Relaxed structures: Sc3Hf2ZrN6

In Sc3Hf2ZrN6, one Sc atom in 12 (site 2 of 2) was replaced by Er or Bi. All runs used one cell of 48 atoms, in which the atoms and the lattice relaxed.

Bi substituting for Sc (site 2 of 2) in Sc3Hf2ZrN6 (C2/m), 1 in 12, relaxed in r2SCAN:
48
Lattice="4.6429 4.8196 -5.2673 4.6429 -4.8196 -5.2673 -6.4911 -4.8196 -5.2677" pbc="T T T"
Hf 1.879 -3.234 -13.212
N 0.009 -6.446 -11.865
N 2.76 -4.814 -11.866
N -0.013 -3.255 -11.946
N 2.876 -1.636 -11.949
Sc -1.841 -6.425 -10.534
Sc 0.935 -4.858 -10.535
Sc 3.755 -3.232 -10.533
Bi 0.935 -1.6 -10.535
Sc 6.502 -1.604 -10.535
N -0.924 -8.021 -9.206
N 1.861 -6.446 -9.205
N -0.889 -4.814 -9.203
N 4.605 -1.626 -9.215
N 7.454 0.002 -9.206
N 1.884 -3.255 -9.124
N -1.005 -1.636 -9.121
N 1.934 0.065 -9.121
Hf 0.035 -6.428 -7.918
Zr -2.771 -4.799 -7.943
Zr 2.798 -4.843 -7.877
Hf -0.008 -3.234 -7.858
Hf 5.562 -3.187 -7.926
Hf -2.808 -1.608 -7.884
Hf 2.808 -1.605 -7.852
Zr -0.001 0.021 -7.859
Zr 5.564 -0.024 -7.925
Hf 2.8 1.633 -7.877
N -4.707 -4.754 -6.682
N 0.907 -4.817 -6.596
N -1.848 -3.201 -6.597
N 3.727 -3.193 -6.6
N 0.944 -1.628 -6.598
N 3.695 0.002 -6.594
N 0.947 1.625 -6.599
N 3.757 3.194 -6.587
Sc -0.89 -4.801 -5.257
Sc 4.609 -4.801 -5.278
Sc -3.708 -3.178 -5.268
Sc 1.859 -3.215 -5.267
Sc -0.931 -1.605 -5.269
Sc 1.859 0 -5.267
Sc 4.607 1.588 -5.269
N -0.008 -3.193 -3.934
N 2.775 -1.628 -3.936
N 0.024 0.002 -3.941
N 2.772 1.625 -3.936
Hf 0.911 -1.605 -2.682

Bi substituting for Sc (site 2 of 2) in Sc3Hf2ZrN6 (C2/m), 1 in 12, relaxed in PBEsol:
48
Lattice="4.6119 4.788 -5.2338 4.6119 -4.788 -5.2338 -6.4475 -4.788 -5.2341" pbc="T T T"
Hf 1.865 -3.212 -13.127
N -0.017 -3.241 -11.866
N 2.859 -1.62 -11.87
N 0.005 -6.4 -11.785
N 2.744 -4.782 -11.786
Sc -1.83 -6.382 -10.468
Sc 0.929 -4.824 -10.468
Sc 3.728 -3.211 -10.467
Bi 0.929 -1.588 -10.468
Sc 6.459 -1.594 -10.468
N -0.915 -7.97 -9.152
N 1.853 -6.4 -9.151
N 4.576 -1.612 -9.163
N 7.399 0.001 -9.152
N -0.886 -4.782 -9.15
N 1.876 -3.241 -9.07
N -1 -1.62 -9.066
N 1.917 0.068 -9.068
Hf 0.038 -6.385 -7.87
Zr -2.752 -4.768 -7.892
Hf 5.523 -3.166 -7.877
Zr 5.524 -0.023 -7.876
Zr 2.782 -4.811 -7.825
Hf -0.007 -3.212 -7.809
Hf -2.791 -1.597 -7.832
Hf 2.788 -1.595 -7.804
Zr -0.001 0.02 -7.81
Hf 2.783 1.622 -7.824
N -4.671 -4.72 -6.634
N -1.838 -3.182 -6.55
N 3.701 -3.176 -6.552
N 0.939 1.612 -6.552
N 0.907 -4.787 -6.549
N 0.935 -1.614 -6.55
N 3.674 0.002 -6.547
N 3.73 3.176 -6.539
Sc -0.885 -4.77 -5.226
Sc 4.579 -4.77 -5.241
Sc -3.683 -3.158 -5.234
Sc 1.847 -3.195 -5.234
Sc -0.923 -1.594 -5.234
Sc 1.847 0.001 -5.234
Sc 4.578 1.577 -5.235
N -0.007 -3.176 -3.915
N 2.759 -1.614 -3.918
N 0.021 0.002 -3.92
N 2.755 1.612 -3.916
Hf 0.907 -1.595 -2.664
